Orthorhombic FeCuIr4Al8 from first principles

FeCuIr4Al8 was derived from FeCo2Al4 (I4/mmm) by replacing Co by Ir, then rearranging the Fe and Ir atoms into a pattern of space group P4/mmm, then replacing 50% of the Fe by Cu in an ordered pattern.

Structure relaxed by r2SCAN in the program VASP. Also run on that structure: OFR2 (VASP). Relaxed separately: PBEsol (GPAW) and the machine-learned potential PET-OMat-S.

Computing times, on virtual CPUs of a shared Intel Xeon server
Method | k-points | One run
r2SCAN (VASP) | 5×5×5 | not given
r2SCAN (GPAW) | 5×5×5 | 8.1 min on 8 CPUs
PBEsol (GPAW) | 5×5×5 | 92 s on 4 CPUs
OFR2 (VASP) | 5×5×5 | not given
PET-OMat-S | n/a | under 1 s on 1 CPU
One run is the wall time to compute the 14-atom cell from scratch, at fixed geometry with those k-points, plus any analysis of its bands, orbitals and charges, which differs between methods.

The properties listed below are for a state with no moment on Fe. OFR2 is an orbital-free form of r2SCAN, made for metals, which takes the density's Laplacian in place of the kinetic energy density. The density of states is a broadened average over interpolated bands, and can be 20% or more from the value at the Fermi level itself.

The crystal is orthorhombic (Pmmm). Its primitive cell in extended XYZ format, in Å:
14
Lattice="-5.924 0 0 0 -5.8731 0 0 0 5.828" pbc="T T T"
Al -4.426 -4.448 1.492
Al -1.498 -1.425 4.336
Al -1.498 -4.448 1.492
Al -4.426 -1.425 4.336
Al -4.426 -4.448 4.336
Al -1.498 -1.425 1.492
Al -4.426 -1.425 1.492
Al -1.498 -4.448 4.336
Cu 0 0 0
Ir -2.962 -2.937 2.914
Ir 0 -2.937 0
Ir -2.962 0 0
Ir 0 -2.937 2.914
Fe -2.962 0 2.914

At 0 K, PET-OMat-S finds no imaginary vibration at the zone centre.

Property | Method and value
Formation energy (eV/atom) | r2SCAN gives −0.669, PBEsol gives −0.586, PET-OMat-S gives −0.634
Volume per atom (Å³) | r2SCAN gives 14.48, PBEsol gives 14.50, PET-OMat-S gives 14.88
Bulk modulus (GPa) | PET-OMat-S gives 160
Density of states within 0.4 eV of E_F (states/eV per atom) | r2SCAN gives 0.35, PBEsol gives 0.41, OFR2 gives 0.39

It has no band gap in r2SCAN, and the states at the Fermi level are mainly Ir d and Fe d.